Mg3CdSnO6 (R3m)

The starting structure is that of Zn3In2O6 (R3m), with In replaced by equal parts of Cd and Sn and Zn replaced by Mg in one ordered arrangement.

How was it computed?
VASP relaxed the cell in r2SCAN, with PBE PAW potentials (O, Mg, Cd, Sn_d), a 520 eV cutoff, Gaussian smearing of 0.1 eV. A copy was also relaxed with the machine-learned potential PET-OMat-S.

Computing times, on virtual CPUs of a shared Intel Xeon server
Method | k-points | One run
r2SCAN (VASP) | 10×10×10 | 3.5 min on 4 CPUs
r2SCAN+D3(BJ) (VASP) | 10×10×10 | 7.8 min on 4 CPUs
MS-B86bl (VASP) | 10×10×10 | 8 min on 2 CPUs
PET-OMat-S | n/a | under 1 s on 1 CPU
One run is the wall time to compute the 11-atom cell from scratch, at fixed geometry with those k-points, plus any analysis of its bands, orbitals and charges, which differs between methods.

The density of states is a broadened average over interpolated bands, and can be 20% or more from the value at the Fermi level itself.

Where are the atoms?
The crystal is trigonal (R3m). Its primitive cell in POSCAR format:
Mg3CdSnO6
1.0
1.7252 2.9882 0
-1.7252 2.9882 0
0 -1.9921 14.1936
O Mg Cd Sn
6 3 1 1
Direct
0.911 0.911 0.7329
0.0873 0.0873 0.262
0.1931 0.1931 0.5793
0.8133 0.8133 0.44
0.3061 0.3061 0.9183
0.6932 0.6932 0.0797
0.2626 0.2626 0.7879
0.738 0.738 0.2141
0.132 0.132 0.396
0.0006 0.0006 0.0017
0.8627 0.8627 0.5882

What does the calculation predict?
Method | Formation energy (eV/atom) | Volume per atom (Å³) | Bulk modulus (GPa) | Density of states within 0.4 eV of E_F (states/eV per atom)
r2SCAN | −2.009 | 13.30 | n/a | 0.28
PET-OMat-S | n/a | 13.82 | 102 | n/a

It has no band gap in r2SCAN, and the states at the Fermi level are mainly O p. The hybrid HSE06 in the program VASP has no result, as it failed a test of convergence.

What is known of its stability?
At 0 K, PET-OMat-S finds no imaginary vibration in a supercell of 44 atoms.